Relaxed structures: Li3PO4

In Li3PO4, one O atom in 16 (site 2 of 3) was replaced by N, F or S. All runs used one cell of 32 atoms, in which the atoms and the lattice relaxed.

Li3PO4 (Pmn21), relaxed in r2SCAN (VASP):
{"group": "Pmn2_1", "cell": {"a": 6.076, "b": 5.204, "c": 4.816}, "sites": [["Li", "2a", 0, 0.159, 0.4896], ["Li", "4b", 0.2474, 0.3281, 0.9908], ["O", "2a", 0, 0.107, 0.8977], ["O", "2a", 0, 0.8194, 0.3188], ["O", "4b", 0.2082, 0.687, 0.8922], ["P", "2a", 0, 0.8258, 0.9989]]}

N substituting for O (site 2 of 3) in Li3PO4 (Pmn21), 1 in 16, spin-polarized, relaxed in r2SCAN (VASP):
32
Lattice="0 5.2736 4.8471 0 -5.2564 4.8286 6.0508 0.0086 4.8378" pbc="T T T"
Li 0.002 -0.802 2.458
N 3.025 0.545 2.971
O 0.052 0.961 3.297
P 0.012 0.93 4.841
Li 1.504 -1.703 4.865
Li 1.479 3.526 4.886
Li 3.025 0.847 4.961
O 1.264 -3.605 5.312
O 0.001 4.729 5.334
O 1.254 1.657 5.394
O 4.797 1.657 5.394
O 3.025 -0.945 5.736
Li 1.529 -3.44 7.248
Li 4.522 -3.44 7.248
P 3.025 4.3 7.249
P 3.025 -0.896 7.274
Li 1.512 1.718 7.326
Li 4.539 1.718 7.326
O 1.754 -1.61 7.784
O 4.297 -1.61 7.784
O 3.025 0.569 7.759
O 1.746 3.598 7.761
O 4.305 3.598 7.761
P 6.039 -4.326 9.669
Li 4.572 -1.73 9.715
Li 4.547 3.571 9.712
Li 3.025 0.805 9.766
O 6.05 -0.527 10.163
O 4.787 1.668 10.16
O 3.025 -1.012 10.533
Li 6.049 -0.785 12.133
O 5.999 0.978 12.973

N substituting for O (site 2 of 3) in Li3PO4 (Pmn21), 1 in 16, spin-polarized, relaxed in PBEsol (VASP):
32
Lattice="0 5.2971 4.8748 0 -5.2779 4.8541 6.0659 0.0096 4.8645" pbc="T T T"
Li 0.006 -0.799 2.469
N 3.033 0.546 2.993
O 0.051 0.966 3.315
Li 1.509 -1.708 4.89
P 0.012 0.936 4.869
Li 1.484 3.544 4.91
Li 3.033 0.847 4.979
O 1.274 -3.617 5.342
O 0 -0.539 5.359
O 1.262 1.671 5.424
O 4.804 1.671 5.424
O 0 4.748 5.369
O 3.033 -0.946 5.766
Li 1.537 -3.458 7.289
Li 4.529 -3.458 7.289
P 3.033 -0.899 7.315
P 3.033 4.327 7.292
Li 1.518 1.722 7.361
Li 4.548 1.722 7.361
O 1.752 -1.618 7.828
O 4.314 -1.618 7.828
O 3.033 0.575 7.807
O 1.746 3.611 7.807
O 4.32 3.611 7.807
P 6.054 -4.342 9.723
Li 4.582 -1.734 9.764
Li 3.033 0.804 9.818
Li 4.557 3.589 9.765
O 4.792 1.68 10.217
O 3.033 -1.012 10.591
Li 6.06 -0.78 12.197
O 6.015 0.985 13.044

F substituting for O (site 2 of 3) in Li3PO4 (Pmn21), 1 in 16, spin-polarized, relaxed in r2SCAN (VASP):
32
Lattice="0 5.3599 4.8695 0 -5.305 4.8088 6.0606 0.0275 4.8392" pbc="T T T"
Li 0.025 -0.79 2.453
O 0.039 0.968 3.323
P 0.022 -4.404 4.834
Li 1.45 3.54 4.829
Li 1.5 -1.747 4.887
Li 3.03 0.968 4.994
O 1.316 -3.701 5.317
O 1.193 1.685 5.435
O 4.867 1.685 5.435
O 0.016 4.786 5.357
O 3.03 -0.89 5.67
P 3.03 -0.853 7.214
P 3.03 4.239 7.212
Li 1.516 -3.443 7.28
Li 4.544 -3.443 7.28
Li 1.497 1.72 7.33
Li 4.564 1.72 7.33
O 1.744 -1.546 7.716
O 4.317 -1.546 7.716
O 3.03 0.612 7.709
O 1.746 3.593 7.786
O 4.314 3.593 7.786
F 3.03 -3.987 8.043
Li 4.611 -1.765 9.638
Li 3.03 0.793 9.711
P 6.039 0.956 9.703
Li 4.561 3.613 9.757
O 6.045 -0.519 10.166
O 4.744 1.659 10.187
O 3.03 -1.103 10.476
Li 6.036 -0.735 12.131
O 6.022 1.023 13.001

F substituting for O (site 2 of 3) in Li3PO4 (Pmn21), 1 in 16, spin-polarized, relaxed in PBEsol (VASP):
32
Lattice="0 5.3747 4.8951 0 -5.3146 4.8285 6.0902 0.0301 4.8618" pbc="T T T"
Li 0.02 -0.791 2.465
O 0.037 0.97 3.335
P 0.021 -4.411 4.853
Li 1.514 -1.743 4.908
Li 1.46 3.555 4.861
Li 3.045 0.964 5.018
O 1.324 -3.702 5.34
O 0.013 4.795 5.389
O 1.205 1.695 5.457
O 4.885 1.695 5.457
O 3.045 -0.892 5.698
Li 1.519 -3.454 7.31
Li 4.571 -3.454 7.31
P 3.045 -0.856 7.252
P 3.045 4.281 7.252
Li 1.504 1.733 7.366
Li 4.586 1.733 7.366
O 3.045 0.619 7.75
O 1.751 -1.556 7.757
O 4.339 -1.556 7.757
O 1.752 3.615 7.827
O 4.338 3.615 7.827
F 3.045 -4.033 8.064
Li 4.63 -1.759 9.69
Li 3.045 0.8 9.747
P 6.069 0.964 9.748
Li 4.576 3.631 9.803
O 6.077 -0.52 10.217
O 4.766 1.673 10.235
O 3.045 -1.09 10.522
Li 6.07 -0.73 12.189
O 6.054 1.031 13.058

S substituting for O (site 2 of 3) in Li3PO4 (Pmn21), 1 in 16, relaxed in r2SCAN (VASP):
32
Lattice="0 5.3389 4.9208 0 -5.305 4.8841 6.1738 0.017 4.9024" pbc="T T T"
Li 0.045 -0.761 2.49
P 0.007 -4.375 4.887
Li 1.548 -1.71 4.902
Li 1.497 3.556 4.934
Li 3.087 0.891 5.346
O 1.277 -3.631 5.361
O 0.013 4.796 5.404
O 1.223 1.674 5.492
O 4.951 1.674 5.492
O 3.087 -1.004 5.82
Li 1.281 -3.339 7.258
Li 4.893 -3.339 7.258
P 3.087 4.232 7.31
P 3.087 -0.919 7.36
Li 1.549 1.699 7.44
Li 4.624 1.699 7.44
O 3.087 0.572 7.78
O 1.809 3.545 7.844
O 4.365 3.545 7.844
S 3.087 -4.524 7.902
O 1.794 -1.586 7.885
O 4.38 -1.586 7.885
O 0.006 0.995 8.266
O 6.168 0.995 8.266
Li 4.677 -1.749 9.818
P 6.167 0.964 9.808
Li 4.626 3.629 9.823
Li 3.087 0.836 9.969
O 6.161 -0.509 10.288
O 4.896 1.708 10.282
O 3.087 -1.092 10.652
Li 6.129 -0.727 12.295

S substituting for O (site 2 of 3) in Li3PO4 (Pmn21), 1 in 16, relaxed in PBEsol (VASP):
32
Lattice="0 5.3576 4.9425 0 -5.3236 4.9058 6.1871 0.017 4.9242" pbc="T T T"
Li 0.052 -0.76 2.492
P 0.005 -4.392 4.91
Li 1.549 -1.714 4.915
Li 1.501 3.566 4.958
O 1.284 -3.64 5.384
Li 3.094 0.886 5.364
O 0.013 4.807 5.432
O 1.234 1.681 5.518
O 4.953 1.681 5.518
O 3.094 -1.011 5.843
Li 1.278 -3.346 7.287
Li 4.909 -3.346 7.287
P 3.094 4.256 7.345
P 3.094 -0.926 7.395
Li 1.558 1.699 7.477
Li 4.629 1.699 7.477
O 3.094 0.575 7.819
S 3.094 -4.531 7.941
O 1.791 -1.596 7.925
O 4.396 -1.596 7.925
O 1.807 3.56 7.88
O 4.38 3.56 7.88
O 0.002 0.993 8.3
O 6.185 0.993 8.3
Li 4.686 -1.758 9.864
P 6.182 0.965 9.852
Li 4.638 3.644 9.857
Li 3.094 0.842 10.025
O 6.174 -0.517 10.338
O 4.904 1.718 10.326
O 3.094 -1.088 10.697
Li 6.135 -0.726 12.34
